Relaxed structures: In5P3As2

In In5P3As2, every In atom was replaced by Al or Ga. Each began in the structure of In5P3As2, and the atoms and the lattice relaxed within its symmetry.

Ga5P3As2 (R3m), held on the lattice of In5P3As2, relaxed in PBEsol (VASP):
{"group": "R3m", "cell": {"a": 4.216, "c": 51.649}, "sites": [["As", "3a", 0, 0, 0.2491], ["As", "3a", 0, 0, 0.6515], ["Ga", "3a", 0, 0, 0.0025], ["Ga", "3a", 0, 0, 0.1975], ["Ga", "3a", 0, 0, 0.4009], ["Ga", "3a", 0, 0, 0.6], ["Ga", "3a", 0, 0, 0.7991], ["P", "3a", 0, 0, 0.0515], ["P", "3a", 0, 0, 0.4498], ["P", "3a", 0, 0, 0.8481]]}
